Relaxed structures: SnGe4Se4Te

One point defect at a time was put into SnGe4Se4Te: Ge vacancy (site 3 of 4); Ge vacancy (site 4 of 4); Te interstitial. The perfect cell has 30 atoms. Its lattice was held, and the atoms relaxed.

SnGe4Se4Te (Cm), relaxed in PBEsol:
{"group": "Cm", "cell": {"a": 6.961, "b": 4.019, "c": 17.037, "beta": 97.83}, "sites": [["Ge", "2a", 0.0967, 0.5, 0.7985], ["Ge", "2a", 0.201, 0, 0.6094], ["Ge", "2a", 0.306, 0.5, 0.4205], ["Ge", "2a", 0.4938, 0.5, 0.9867], ["Se", "2a", 0.0028, 0.5, 0.5018], ["Se", "2a", 0.1065, 0, 0.3133], ["Se", "2a", 0.2945, 0, 0.8801], ["Se", "2a", 0.3987, 0.5, 0.691], ["Sn", "2a", 0.4056, 0, 0.2171], ["Te", "2a", 0.1945, 0.5, 0.0817]]}

A neutral Ge vacancy (site 3 of 4) in SnGe4Se4Te (Cm), 30-atom cell, relaxed in PBEsol:
29
Lattice="6.028 -3.4803 0 6.028 3.4803 0 -2.0093 1.1601 16.8787" pbc="T T T"
Ge 4.101 0.048 0.299
Ge 7.954 0.048 0.281
Ge 6.027 3.385 0.299
Se 6.028 1.16 1.873
Se 2.01 1.166 1.992
Se 10.041 1.157 1.992
Ge 6.017 -1.275 3.513
Ge 2.103 -1.093 3.513
Ge 3.909 2.383 3.527
Se 3.934 -0.046 5.125
Se -0.003 0.096 5.125
Se 8.114 -0.044 5.154
Ge 4.013 -2.312 6.543
Ge 1.999 1.161 6.543
Se 6.034 -1.217 8.383
Se 2.062 -1.136 8.383
Se 3.986 2.339 8.358
Ge -0.002 0.026 9.732
Ge 3.995 -0.012 9.732
Ge 8.085 -0.027 9.726
Se 10.046 1.136 11.627
Se 2.03 1.172 11.627
Se 6.015 1.167 11.687
Sn 6.028 -1.157 13.244
Sn 8.034 2.318 13.244
Sn 4.025 2.316 13.352
Te 0.017 0.011 15.468
Te 4.018 -0.02 15.468
Te 8.024 0.008 15.465

A neutral Ge vacancy (site 4 of 4) in SnGe4Se4Te (Cm), 30-atom cell, relaxed in PBEsol:
29
Lattice="6.028 -3.4803 0 6.028 3.4803 0 -2.0093 1.1601 16.8787" pbc="T T T"
Ge 4.022 -0.002 0.214
Ge 8.041 -0.002 0.214
Ge 0.012 -0.007 0.307
Se 4.033 -2.328 1.986
Se 1.985 1.151 1.989
Se 6.024 1.186 1.989
Ge 6.027 -1.278 3.475
Ge 1.913 -1.105 3.45
Ge 4.12 2.38 3.475
Se -0.008 0.005 5.101
Se 4.016 0.003 5.204
Se 8.033 0.001 5.204
Ge 3.915 -2.26 6.679
Ge 6.025 1.044 6.681
Ge 2.108 1.221 6.681
Se 6.024 -1.056 8.348
Se 3.927 2.271 8.348
Se 2.093 -1.208 8.37
Ge 4.018 0.004 9.709
Ge 8.034 -0.001 9.709
Se 4.004 -2.312 11.618
Se 6.027 1.128 11.642
Se 2.036 1.177 11.642
Sn 2.024 -1.168 13.19
Sn 6.028 -1.159 13.21
Sn 4.018 2.32 13.21
Te 0.004 -0.002 15.504
Te 4.018 -0.003 15.467
Te 8.04 0.002 15.467

A neutral Te interstitial in SnGe4Se4Te (Cm), 30-atom cell, relaxed in PBEsol:
31
Lattice="6.028 -3.4803 0 6.028 3.4803 0 -2.0093 1.1601 16.8787" pbc="T T T"
Ge 4.048 0.091 0.643
Ge 6.054 -3.362 0.696
Ge 8.072 0.021 0.653
Se 6.046 1.078 2.123
Se 1.995 1.081 2.185
Se 10.111 1.106 2.163
Ge 1.988 -1.116 3.636
Ge 6.02 -1.091 3.627
Ge 4.051 2.386 3.635
Se 3.99 -0.1 5.1
Se 8.06 -0.126 5.114
Se 6.023 3.347 5.13
Ge 3.999 -2.26 6.601
Ge 6.001 1.131 6.627
Ge 1.936 1.19 6.609
Se 5.973 -1.366 8.092
Se 4.017 2.172 8.063
Se 7.987 2.179 8.102
Ge 3.881 0.049 9.55
Ge 7.988 -0.048 9.62
Ge 5.993 3.34 9.666
Se 5.959 0.855 10.957
Se 1.956 1.06 11.066
Se 9.922 0.9 11.163
Sn 3.138 -0.605 12.96
Sn 3.413 2.573 13.193
Te 6.361 2.01 13.398
Sn 6.143 -1.004 13.975
Te 4.045 0.014 15.909
Te 8.12 -0.004 15.906
Te 6.041 3.471 15.893
